Crystal record: Fe4Ni (C2/m)

The starting structure is that of Fe (Fm-3m), with 1/5 of the Fe replaced by Ni in one ordered arrangement.

Structure relaxed by PBE in a DFT program. Also run on that structure: r2SCAN. Relaxed separately: the machine-learned potential PET-OMat-S.

Computing times, on virtual CPUs of a shared Intel Xeon (Granite Rapids) server
Method | k-points | One run
PBE | 17×17×7 | 2.2 min on 8 CPUs
r2SCAN | 17×17×7 | 90 s on 12 CPUs
PET-OMat-S | n/a | under 1 s on 1 CPU
One run is the wall time to compute the 5-atom cell from scratch, at fixed geometry with those k-points, plus any analysis of its bands, orbitals and charges, which differs between methods.

The density of states is a broadened average over interpolated bands, and can be 20% or more from the value at the Fermi level itself. Bulk Fe4Ni was computed with parallel spins. At its relaxed geometry under PBE, the lower of two antiparallel starts ends about 35 meV per magnetic atom higher, and no other order was tried.

data_Fe4Ni
_symmetry_space_group_name_H-M 'C2/m'
_symmetry_Int_Tables_number 12
_cell_length_a 8.436
_cell_length_b 2.472
_cell_length_c 6.259
_cell_angle_alpha 90
_cell_angle_beta 117.29
_cell_angle_gamma 90
loop_
_atom_site_label
_atom_site_fract_x
_atom_site_fract_y
_atom_site_fract_z
Fe1 0.2899 0 0.1937
Fe2 0.0936 0 0.3962
Ni1 0 0.5 0

At 0 K, PET-OMat-S finds it unstable against strain. In PBE it is unstable against its elements.

Property | PBE | PET-OMat-S | r2SCAN
Formation energy (eV/atom) | 0.066 | 0.062 | n/a
Spin moment per atom (μB) | 2.09 | n/a | 2.34
Volume per atom (Å³) | 11.60 | 11.60 | n/a
Density of states at E_F (states/eV per atom) | 0.85 | n/a | 0.91

It has no band gap in PBE, and the states at the Fermi level are mainly Fe d. The force field EAM has no result, as it relaxes the parent to another structure.